Trigonal Mg4SnSi3N8 from first principles

This crystal was modelled from MgGeN2 (R3m; itself made from AlN by substitution) by replacing Ge by Sn, then replacing 75% of the Sn by Si in an ordered pattern.

How was it computed?
The geometry is from PBE (420 eV cutoff) under symmetry constraints. Single-point runs followed with the hybrid HSE06. Values from the machine-learned potential PET-OMAD-S follow a separate relaxation.

Computing times, on virtual CPUs of a shared Intel Xeon (Granite Rapids) server
Method | k-points | One run
PBE | 5×5×5 | 81 s on 1 CPU
r2SCAN | 5×5×5 | 1.7 min on 1 CPU
HSE06 | 3×3×3 | 2.4 min on 1 CPU
PET-OMAD-S | n/a | under 1 s on 1 CPU
One run is the wall time to compute the 16-atom cell from scratch, at fixed geometry with those k-points, plus any analysis of its bands, orbitals and charges, which differs between methods.

Where are the atoms?
The crystal is trigonal (R3m). Its primitive cell in POSCAR format:
Mg4SnSi3N8
1.0
6.3548 0 0
-3.1774 -5.5035 0
-3.1774 1.8345 -5.4224
N Mg Si Sn
8 4 3 1
Direct
0.7529 0.8972 0.1086
0.7529 0.3557 0.1086
0.2399 0.87 0.1099
0.2115 0.3557 0.1086
0.7838 0.8902 0.674
0.7838 0.3937 0.674
0.2804 0.8902 0.674
0.231 0.3655 0.5965
0.5158 0.0079 0.5238
0.5141 0.5071 0.5076
0.0006 0.9935 0.5076
0.0006 0.5071 0.5076
0.9844 0.9963 0.9808
0.9844 0.4881 0.9808
0.4926 0.9963 0.9808
0.4712 0.4856 0.9567

What is known of its stability?
At 0 K, PBE finds no imaginary vibration at the zone centre. Its PBE energy of mixing from MgSnN2 and MgSiN2 in the R3m structure is +17 meV/atom.

What does the calculation predict?
Band gap (eV): PBE gives 0.85, HSE06 gives 2.04
Formation energy (eV/atom): PBE gives −0.629, PET-OMAD-S gives −0.782
Volume per atom (Å³): PBE gives 11.85, PET-OMAD-S gives 11.61
Bulk modulus (GPa): PBE gives 135, PET-OMAD-S gives 143

In PBE the gap is indirect; the valence edge is mainly N p.